Relaxed structures: Bi6O8S

Hydrostatic pressure was applied to Bi6O8S. The atoms and the lattice relaxed at each pressure.

Bi6O8S (R-3), relaxed in PBEsol (Quantum ESPRESSO) (doubtful):
{"group": "R-3", "cell": {"a": 6.741, "c": 19.894}, "sites": [["Bi", "18f", 0.0116, 0.3217, 0.4237], ["O", "6c", 0, 0, 0.3792], ["O", "18f", 0.026, 0.6405, 0.7962], ["S", "3a", 0, 0, 0]]}

Bi6O8S (R-3), at 2.5 GPa, relaxed in PBEsol (Quantum ESPRESSO) (doubtful):
{"group": "R-3", "cell": {"a": 6.642, "c": 19.429}, "sites": [["Bi", "18f", 0.0057, 0.3571, 0.0882], ["O", "6c", 0, 0, 0.3717], ["O", "18f", 0.0256, 0.6387, 0.7952], ["S", "3a", 0, 0, 0]]}

Bi6O8S (R-3), at 5 GPa, relaxed in PBEsol (Quantum ESPRESSO) (doubtful):
{"group": "R-3", "cell": {"a": 6.574, "c": 19.156}, "sites": [["Bi", "18f", 0.0014, 0.6445, 0.087], ["O", "6c", 0, 0, 0.3677], ["O", "18f", 0.0265, 0.3888, 0.7948], ["S", "3a", 0, 0, 0]]}

Bi6O8S (R-3), at 7.5 GPa, relaxed in PBEsol (Quantum ESPRESSO):
{"group": "R-3", "cell": {"a": 6.519, "c": 18.958}, "sites": [["Bi", "18f", 0.002, 0.6434, 0.9137], ["O", "6c", 0, 0, 0.3651], ["O", "18f", 0.0276, 0.637, 0.7945], ["S", "3a", 0, 0, 0]]}

Bi6O8S (R-3), at 10 GPa, relaxed in PBEsol (Quantum ESPRESSO):
{"group": "R-3", "cell": {"a": 6.471, "c": 18.811}, "sites": [["Bi", "18f", 0.0048, 0.3613, 0.9143], ["O", "6c", 0, 0, 0.3637], ["O", "18f", 0.0289, 0.3927, 0.7944], ["S", "3a", 0, 0, 0]]}
